Relaxed structures: Ti3Co3GeSi2

In Ti3Co3GeSi2, a fraction x of the Co atoms was replaced by Pt. Every composition used one cell of 9 atoms with 3 of these sites, and the atoms and the lattice relaxed.

Ti3Co3GeSi2 (P-62m), relaxed in PBEsol (VASP):
{"group": "P-62m", "cell": {"a": 5.976, "c": 3.734}, "sites": [["Co", "3f", 0, 0.7527, 0], ["Ge", "1b", 0, 0, 0.5], ["Si", "2c", "1/3", "2/3", 0], ["Ti", "3g", 0, 0.4413, 0.5]]}

Ti3Co3GeSi2 (P-62m), relaxed in PBE (CP2K):
{"group": "P-62m", "cell": {"a": 6.058, "c": 3.76}, "sites": [["Co", "3f", 0, 0.7516, 0], ["Ge", "1b", 0, 0, 0.5], ["Si", "2c", "1/3", "2/3", 0], ["Ti", "3g", 0, 0.4397, 0.5]]}

Ti3Co2PtGeSi2 (Amm2), relaxed in PBE (CP2K):
{"group": "Amm2", "cell": {"a": 3.804, "b": 10.521, "c": 6.289}, "sites": [["Co", "4d", 0, 0.1258, 0.1335], ["Ge", "2b", 0.5, 0, 0.0208], ["Pt", "2a", 0, 0, 0.7492], ["Si", "4d", 0, 0.1727, 0.4918], ["Ti", "2b", 0.5, 0, 0.4274], ["Ti", "4e", 0.5, 0.2186, 0.776]]}

Ti3CoPt2GeSi2 (Amm2), relaxed in PBE (CP2K):
{"group": "Amm2", "cell": {"a": 3.817, "b": 11.134, "c": 6.231}, "sites": [["Co", "2a", 0, 0, 0.2611], ["Ge", "2b", 0.5, 0, 0.0283], ["Pt", "4d", 0, 0.1317, 0.8747], ["Si", "4d", 0, 0.1601, 0.4906], ["Ti", "2b", 0.5, 0, 0.5652], ["Ti", "4e", 0.5, 0.2128, 0.2074]]}

Ti3Pt3GeSi2 (P-62m), relaxed in PBE (CP2K):
{"group": "P-62m", "cell": {"a": 6.469, "c": 3.84}, "sites": [["Ge", "1b", 0, 0, 0.5], ["Pt", "3f", 0, 0.7318, 0], ["Si", "2c", "1/3", "2/3", 0], ["Ti", "3g", 0, 0.4176, 0.5]]}
